Relaxed structures: Ni2AlP

Films of Ni2AlP were cut with (001) or (010) faces. Each has the bulk's composition, and bare surfaces. Indices refer to the conventional cell of the ordered crystal (P21/c). The in-plane lattice was held at the bulk's, and all atoms relaxed.

Ni2AlP (P21/c), relaxed in r2SCAN+rVV10:
{"group": "P2_1/c", "cell": {"a": 6.905, "b": 5.422, "c": 5.175, "beta": 90.89}, "sites": [["Al", "4e", 0.3802, 0.6248, 0.6848], ["Ni", "4e", 0.0922, 0.6962, 0.9941], ["Ni", "4e", 0.344, 0.1798, 0.5109], ["P", "4e", 0.1368, 0.0664, 0.818]]}

The (001) surface of Ni2AlP (P21/c), 7.8 Å film, relaxed in r2SCAN:
24
Lattice="6.9202 0 0 0 5.439 0 0 0 20.1026" pbc="T T F"
P 1.083 2.415 6.477
Al 4.42 1.491 6.602
Ni 2.346 0.955 7.519
Ni 6.514 1.111 7.516
Ni 0.638 4.323 7.499
Ni 4.63 4.631 7.498
Al 2.702 3.378 8.208
P 5.947 3.099 8.255
P 0.963 0.328 9.142
Al 4.226 0.734 9.211
Ni 6.294 1.648 10.033
Ni 4.494 3.614 9.962
Ni 2.287 1.825 10.141
Ni 0.487 3.791 10.07
Al 2.555 4.705 10.892
P 5.818 5.111 10.961
P 0.834 2.34 11.848
Al 4.079 2.061 11.895
Ni 2.151 0.808 12.604
Ni 6.143 1.116 12.604
Ni 0.267 4.328 12.587
Ni 4.435 4.484 12.583
Al 2.361 3.948 13.5
P 5.698 3.024 13.625

The (001) surface of Ni2AlP (P21/c), 7.8 Å film, relaxed in PBEsol:
24
Lattice="6.8687 0 0 0 5.444 0 0 0 20.1026" pbc="T T F"
P 1.002 2.419 6.524
Al 4.335 1.561 6.606
Ni 2.282 0.954 7.535
Ni 6.405 1.093 7.546
Ni 0.609 4.352 7.494
Ni 4.591 4.624 7.469
Al 2.659 3.397 8.227
P 5.899 3.104 8.27
P 0.922 0.331 9.163
Al 4.195 0.71 9.187
Ni 4.46 3.624 9.967
Ni 0.502 3.776 10.048
Ni 6.228 1.668 10.054
Ni 2.271 1.82 10.135
Al 2.536 4.734 10.915
P 5.809 5.113 10.94
P 0.831 2.34 11.833
Al 4.072 2.047 11.876
Ni 2.139 0.82 12.633
Ni 6.121 1.092 12.608
Ni 0.325 4.35 12.556
Ni 4.449 4.49 12.567
Al 2.395 3.883 13.497
P 5.729 3.024 13.579

The (001) surface of Ni2AlP (P21/c), 7.8 Å film, relaxed in r2SCAN+rVV10:
24
Lattice="6.9027 0 0 0 5.4236 0 0 0 20.1026" pbc="T T F"
P 1.069 2.402 6.483
Al 4.399 1.516 6.604
Ni 2.334 0.942 7.523
Ni 6.484 1.101 7.527
Ni 0.629 4.312 7.5
Ni 4.614 4.617 7.489
Al 2.69 3.374 8.21
P 5.926 3.091 8.258
P 0.958 0.329 9.148
Al 4.216 0.73 9.206
Ni 6.275 1.646 10.038
Ni 4.48 3.599 9.963
Ni 2.284 1.825 10.14
Ni 0.489 3.777 10.065
Al 2.548 4.694 10.897
P 5.806 5.095 10.955
P 0.838 2.333 11.844
Al 4.074 2.05 11.892
Ni 2.15 0.807 12.613
Ni 6.135 1.112 12.602
Ni 0.28 4.323 12.575
Ni 4.43 4.482 12.579
Al 2.365 3.908 13.499
P 5.695 3.022 13.62

The (010) surface of Ni2AlP (P21/c), 8.2 Å film, relaxed in r2SCAN+rVV10:
24
Lattice="5.1748 -0.0059 0 -0.0992 6.902 0 0 0 20.4618" pbc="T T F"
P 3.416 5.956 6.394
Al 3.599 2.62 7.247
Ni 5.02 0.476 7.254
Ni 4.945 4.635 7.309
Ni 2.551 0.545 7.734
Ni 2.482 4.623 7.902
Al 1.005 2.586 8.067
P 0.907 6.011 8.488
P 4.19 0.93 9.222
Al 4.139 4.287 9.621
Ni 2.625 2.354 9.872
Ni 2.553 6.31 9.977
Ni -0.034 6.313 10.485
Ni 0.037 2.357 10.59
Al 1.551 4.29 10.841
P 1.603 0.933 11.24
P 3.495 6.009 11.974
Al 3.592 2.583 12.395
Ni 5.069 4.62 12.56
Ni 5.138 0.542 12.728
Ni 2.432 0.479 13.208
Al 1.012 2.623 13.215
Ni 2.357 4.638 13.153
P 0.828 5.959 14.068
